Magnetic moments of SrDy2MnS5 (I4/mcm)

The starting structure is that of BaPr2ZnS5 (I4/mcm), with Pr replaced by Dy, Zn replaced by Mn, and Ba replaced by Sr.

VASP relaxed the atoms and the lattice in PBE, with PBE PAW potentials (S, Mn_pv, Sr_sv, Dy_3), a 520 eV cutoff, Gaussian smearing of 0.05 eV and 4×4×4 k-points along the computed cell's own vectors. The spins are collinear and spin–orbit coupling is left out, so no moment has an orbital part. An atom's moment is the part within a sphere round it, so the atoms' moments needn't add up to the cell's. In a test, such moments on V to Ni lay typically 0.2 to 0.4 μB from measured ordered moments. In a test, a search of spin orders like the one below ended with antiparallel spins for three in four known antiferromagnets, and with parallel ones for seven in eight ferromagnets.

Computing times, on virtual CPUs of a shared Intel Xeon server
Method | k-points | Work | Runs | Total CPU time
PBE (VASP) | 4×4×4 | 1 cell of 18 atoms, relaxed | 5 | 2.2 h
A total includes any relaxation, mostly from another method's geometry, and further runs for band edges, spin states, other properties or references, whose cells and meshes can differ.

The 4f electrons of Dy are frozen in the core, as in Dy³⁺, so no computed moment includes theirs. By Hund's rules the free ion has 10 μB, from spin and orbit together, and a crystal's field can lower that. The PBE formation energy is against the pure elements, each relaxed by the same method. It includes the fitted corrections of Wang et al. (2021) that the Materials Project uses: −0.503 eV for each S. In a test on known compounds, such values lay typically 0.05 eV per atom from measured enthalpies, and over 0.18 in one case of ten. It doesn't show whether the crystal is stable against other compounds.

The crystal is tetragonal (I4/mcm). Its 18-atom cell in POSCAR format:
SrDy2MnS5
1.0
-3.8194 3.8194 6.7149
3.8194 -3.8194 6.7149
3.8194 3.8194 -6.7149
S Mn Sr Dy
10 2 2 4
Direct
0.4785 0.9785 0.1916
0.2131 0.7131 0.1916
0.5215 0.0215 0.8084
0.0215 0.2131 0.5
0.7131 0.5215 0.5
0.9785 0.7869 0.5
0.2869 0.4785 0.5
0.7869 0.2869 0.8084
0.5 0.5 0
0 0 0
0.75 0.25 0.5
0.25 0.75 0.5
0.25 0.25 0
0.75 0.75 0
0.3391 0.1609 0.5
0.1609 0.6609 0.8218
0.8391 0.3391 0.1782
0.6609 0.8391 0.5

Spin moments in μB, without the 4f electrons of Dy, in the same order of atoms:
PBE: 0.04 −0.04 −0.04 0.04 0.04 −0.04 −0.04 0.04 0.00 0.00 3.93 −3.93 0.00 0.00 0.00 0.00 0.00 0.00

Net spin moment of the 18-atom cell, without the 4f electrons of Dy: PBE gives 0.00 μB
Formation energy: PBE gives −1.980 eV/atom
Volume: PBE gives 21.77 Å³ per atom

In PBE the state given has antiparallel spins that cancel, and a gap at the computed k-points. Its spins started with sizes of 5 μB on Mn. The crystal was first relaxed from a start with parallel spins, and one other pattern of signs was then tried at that geometry. That lay 66 meV per atom of Mn below the first state, so it was relaxed in its turn and is the one given. The first had parallel spins, with a net moment of 10.00 μB for this cell. An order that wasn't tried may lie lower. The relaxation kept the symmetry of the atoms and their starting spins. Any distortions of under 0.02 Å were then averaged out.